Relaxed structures: Nb3Pd2

Biaxial strain was applied to Nb3Pd2 in the (001) plane. Positive strain is tensile. The atoms and the rest of the lattice relaxed, so that the only stress is the imposed one.

Nb3Pd2 (I4/mmm), relaxed in HSE06:
{"group": "I4/mmm", "cell": {"a": 2.784, "c": 21.111}, "sites": [["Nb", "2a", 0, 0, 0], ["Nb", "4e", 0, 0, 0.1958], ["Pd", "4e", 0, 0, 0.4036]]}

Nb3Pd2 (I4/mmm), relaxed in HSEsol:
{"group": "I4/mmm", "cell": {"a": 2.762, "c": 20.96}, "sites": [["Nb", "2a", 0, 0, 0], ["Nb", "4e", 0, 0, 0.1956], ["Pd", "4e", 0, 0, 0.4036]]}

Nb3Pd2 (I4/mmm), -3% biaxial strain in the (001) plane, relaxed in r2SCAN:
{"group": "I4/mmm", "cell": {"a": 2.711, "c": 21.634}, "sites": [["Nb", "2a", 0, 0, 0], ["Nb", "4e", 0, 0, 0.1957], ["Pd", "4e", 0, 0, 0.4035]]}

Nb3Pd2 (I4/mmm), -3% biaxial strain in the (001) plane, relaxed in PBEsol:
{"group": "I4/mmm", "cell": {"a": 2.693, "c": 21.438}, "sites": [["Nb", "2a", 0, 0, 0], ["Nb", "4e", 0, 0, 0.1956], ["Pd", "4e", 0, 0, 0.4035]]}

Nb3Pd2 (I4/mmm), -3% biaxial strain in the (001) plane, relaxed in HSE06:
{"group": "I4/mmm", "cell": {"a": 2.701, "c": 21.581}, "sites": [["Nb", "2a", 0, 0, 0], ["Nb", "4e", 0, 0, 0.1961], ["Pd", "4e", 0, 0, 0.4035]]}

Nb3Pd2 (I4/mmm), -1.5% biaxial strain in the (001) plane, relaxed in r2SCAN:
{"group": "I4/mmm", "cell": {"a": 2.753, "c": 21.391}, "sites": [["Nb", "2a", 0, 0, 0], ["Nb", "4e", 0, 0, 0.1955], ["Pd", "4e", 0, 0, 0.4035]]}

Nb3Pd2 (I4/mmm), -1.5% biaxial strain in the (001) plane, relaxed in PBEsol:
{"group": "I4/mmm", "cell": {"a": 2.735, "c": 21.189}, "sites": [["Nb", "2a", 0, 0, 0], ["Nb", "4e", 0, 0, 0.1954], ["Pd", "4e", 0, 0, 0.4035]]}

Nb3Pd2 (I4/mmm), -1.5% biaxial strain in the (001) plane, relaxed in HSE06:
{"group": "I4/mmm", "cell": {"a": 2.742, "c": 21.355}, "sites": [["Nb", "2a", 0, 0, 0], ["Nb", "4e", 0, 0, 0.1959], ["Pd", "4e", 0, 0, 0.4036]]}

Nb3Pd2 (I4/mmm), +1.5% biaxial strain in the (001) plane, relaxed in r2SCAN:
{"group": "I4/mmm", "cell": {"a": 2.836, "c": 20.912}, "sites": [["Nb", "2a", 0, 0, 0], ["Nb", "4e", 0, 0, 0.1951], ["Pd", "4e", 0, 0, 0.4034]]}

Nb3Pd2 (I4/mmm), +1.5% biaxial strain in the (001) plane, relaxed in PBEsol:
{"group": "I4/mmm", "cell": {"a": 2.818, "c": 20.709}, "sites": [["Nb", "2a", 0, 0, 0], ["Nb", "4e", 0, 0, 0.1951], ["Pd", "4e", 0, 0, 0.4033]]}

Nb3Pd2 (I4/mmm), +1.5% biaxial strain in the (001) plane, relaxed in HSE06:
{"group": "I4/mmm", "cell": {"a": 2.826, "c": 20.868}, "sites": [["Nb", "2a", 0, 0, 0], ["Nb", "4e", 0, 0, 0.1956], ["Pd", "4e", 0, 0, 0.4036]]}

Nb3Pd2 (I4/mmm), +3% biaxial strain in the (001) plane, relaxed in r2SCAN:
{"group": "I4/mmm", "cell": {"a": 2.878, "c": 20.656}, "sites": [["Nb", "2a", 0, 0, 0], ["Nb", "4e", 0, 0, 0.195], ["Pd", "4e", 0, 0, 0.4033]]}

Nb3Pd2 (I4/mmm), +3% biaxial strain in the (001) plane, relaxed in PBEsol:
{"group": "I4/mmm", "cell": {"a": 2.86, "c": 20.457}, "sites": [["Nb", "2a", 0, 0, 0], ["Nb", "4e", 0, 0, 0.1949], ["Pd", "4e", 0, 0, 0.4032]]}

Nb3Pd2 (I4/mmm), +3% biaxial strain in the (001) plane, relaxed in HSE06:
{"group": "I4/mmm", "cell": {"a": 2.868, "c": 20.63}, "sites": [["Nb", "2a", 0, 0, 0], ["Nb", "4e", 0, 0, 0.1954], ["Pd", "4e", 0, 0, 0.4036]]}

Nb3Pd2 (I4/mmm), +3% biaxial strain in the (001) plane, relaxed in HSEsol:
{"group": "I4/mmm", "cell": {"a": 2.845, "c": 20.467}, "sites": [["Nb", "2a", 0, 0, 0], ["Nb", "4e", 0, 0, 0.1951], ["Pd", "4e", 0, 0, 0.4036]]}

Nb3Pd2 (I4/mmm), +3% biaxial strain in the (001) plane, other dimensions held, relaxed in r2SCAN:
{"group": "I4/mmm", "cell": {"a": 2.878, "c": 21.155}, "sites": [["Nb", "2a", 0, 0, 0], ["Nb", "4e", 0, 0, 0.1952], ["Pd", "4e", 0, 0, 0.4035]]}

Nb3Pd2 (I4/mmm), +3% biaxial strain in the (001) plane, other dimensions held, relaxed in PBEsol:
{"group": "I4/mmm", "cell": {"a": 2.86, "c": 20.95}, "sites": [["Nb", "2a", 0, 0, 0], ["Nb", "4e", 0, 0, 0.195], ["Pd", "4e", 0, 0, 0.4035]]}

Nb3Pd2 (I4/mmm), +3% biaxial strain in the (001) plane, other dimensions held, relaxed in HSE06:
{"group": "I4/mmm", "cell": {"a": 2.868, "c": 21.112}, "sites": [["Nb", "2a", 0, 0, 0], ["Nb", "4e", 0, 0, 0.1957], ["Pd", "4e", 0, 0, 0.4038]]}
